Relaxed structures: TiAl3O6

One point defect at a time was put into TiAl3O6: Ti vacancy; Al vacancy (site 1 of 3); Al vacancy (site 3 of 3). The perfect cell has 40 atoms. Its lattice was held, and the atoms relaxed.

A neutral Ti vacancy in TiAl3O6 (R3), 40-atom cell, relaxed in PBEsol:
{"group": "R3", "cell": {"a": 9.744, "c": 13.222}, "sites": [["Al", "3a", 0, 0, 0.1723], ["Al", "3a", 0, 0, 0.6432], ["Al", "3a", 0, 0, 0.8545], ["Al", "9b", 0.0056, 0.5056, 0.146], ["Al", "9b", 0.1674, 0.8274, 0.1851], ["Al", "9b", 0.1792, 0.3638, 0.9804], ["O", "9b", 0.0052, 0.8399, 0.0869], ["O", "9b", 0.0111, 0.1683, 0.242], ["O", "9b", 0.015, 0.6753, 0.5843], ["O", "9b", 0.0159, 0.178, 0.5795], ["O", "9b", 0.0166, 0.3405, 0.079], ["O", "9b", 0.148, 0.6864, 0.0868], ["O", "9b", 0.1507, 0.15, 0.7496], ["O", "9b", 0.1622, 0.4861, 0.5814], ["Ti", "9b", 0.1694, 0.8244, 0.69]]}

A neutral Al vacancy (site 1 of 3) in TiAl3O6 (R3), 40-atom cell, spin-polarized, relaxed in PBEsol:
{"group": "R3", "cell": {"a": 9.744, "c": 13.222}, "sites": [["Al", "3a", 0, 0, 0.6441], ["Al", "3a", 0, 0, 0.8524], ["Al", "9b", 0.0056, 0.5007, 0.8512], ["Al", "9b", 0.0065, 0.5052, 0.1494], ["Al", "9b", 0.1643, 0.8307, 0.9806], ["O", "9b", 0.0001, 0.1662, 0.2556], ["O", "9b", 0.0006, 0.6559, 0.2457], ["O", "9b", 0.0134, 0.1782, 0.5815], ["O", "9b", 0.0166, 0.3371, 0.0877], ["O", "9b", 0.0212, 0.8239, 0.0801], ["O", "9b", 0.1542, 0.1463, 0.7509], ["O", "9b", 0.1662, 0.4885, 0.5829], ["O", "9b", 0.1672, 0.6796, 0.0824], ["Ti", "3a", 0, 0, 0.3323], ["Ti", "9b", 0.1686, 0.8276, 0.6926]]}

A neutral Al vacancy (site 3 of 3) in TiAl3O6 (R3), 40-atom cell, spin-polarized, relaxed in PBEsol:
{"group": "R3", "cell": {"a": 9.744, "c": 13.222}, "sites": [["Al", "3a", 0, 0, 0.1435], ["Al", "3a", 0, 0, 0.8479], ["Al", "9b", 0.0021, 0.497, 0.1522], ["Al", "9b", 0.003, 0.5017, 0.8516], ["Al", "9b", 0.0077, 0.5045, 0.6458], ["O", "9b", 0.0039, 0.6575, 0.2514], ["O", "9b", 0.0125, 0.1941, 0.5786], ["O", "9b", 0.0159, 0.8345, 0.083], ["O", "9b", 0.0181, 0.3372, 0.0806], ["O", "9b", 0.157, 0.0055, 0.247], ["O", "9b", 0.1616, 0.68, 0.0854], ["O", "9b", 0.1628, 0.1537, 0.7596], ["O", "9b", 0.1677, 0.4919, 0.5809], ["Ti", "3a", 0, 0, 0.3554], ["Ti", "9b", 0.0293, 0.5136, 0.3526]]}
